Relaxed structures: BiNiO3

Biaxial strain was applied to BiNiO3 in the (001) plane. Positive strain is tensile. Indices refer to the conventional cell of the ordered crystal (Pnma). The atoms and the rest of the lattice relaxed, so that the only stress is the imposed one.

BiNiO3 (Pnma), +1% biaxial strain in the (001) plane, relaxed in LDA (VASP):
{"group": "Pnma", "cell": {"a": 5.482, "b": 7.525, "c": 5.22}, "sites": [["Bi", "4c", 0.0575, 0.25, 0.01], ["Ni", "4b", 0, 0, 0.5], ["O", "4c", 0.0207, 0.75, 0.4225], ["O", "8d", 0.2061, 0.5364, 0.798]]}

BiNiO3 (Pnma), +2% biaxial strain in the (001) plane, relaxed in LDA (VASP):
{"group": "Pnma", "cell": {"a": 5.537, "b": 7.599, "c": 5.158}, "sites": [["Bi", "4c", 0.0613, 0.25, 0.0117], ["Ni", "4b", 0, 0, 0.5], ["O", "4c", 0.0218, 0.75, 0.424], ["O", "8d", 0.204, 0.5358, 0.8012]]}

BiNiO3 (Pnma), +3% biaxial strain in the (001) plane, relaxed in LDA (VASP):
{"group": "Pnma", "cell": {"a": 5.591, "b": 7.674, "c": 5.097}, "sites": [["Bi", "4c", 0.0647, 0.25, 0.0137], ["Ni", "4b", 0, 0, 0.5], ["O", "4c", 0.0228, 0.75, 0.4253], ["O", "8d", 0.202, 0.5353, 0.8045]]}

BiNiO3 (Pnma), +3% biaxial strain in the (001) plane, other dimensions held, relaxed in LDA (VASP):
{"group": "Pnma", "cell": {"a": 5.591, "b": 7.674, "c": 5.284}, "sites": [["Bi", "4c", 0.0627, 0.25, 0.0106], ["Ni", "4b", 0, 0, 0.5], ["O", "4c", 0.0249, 0.75, 0.4196], ["O", "8d", 0.2038, 0.5381, 0.7985]]}
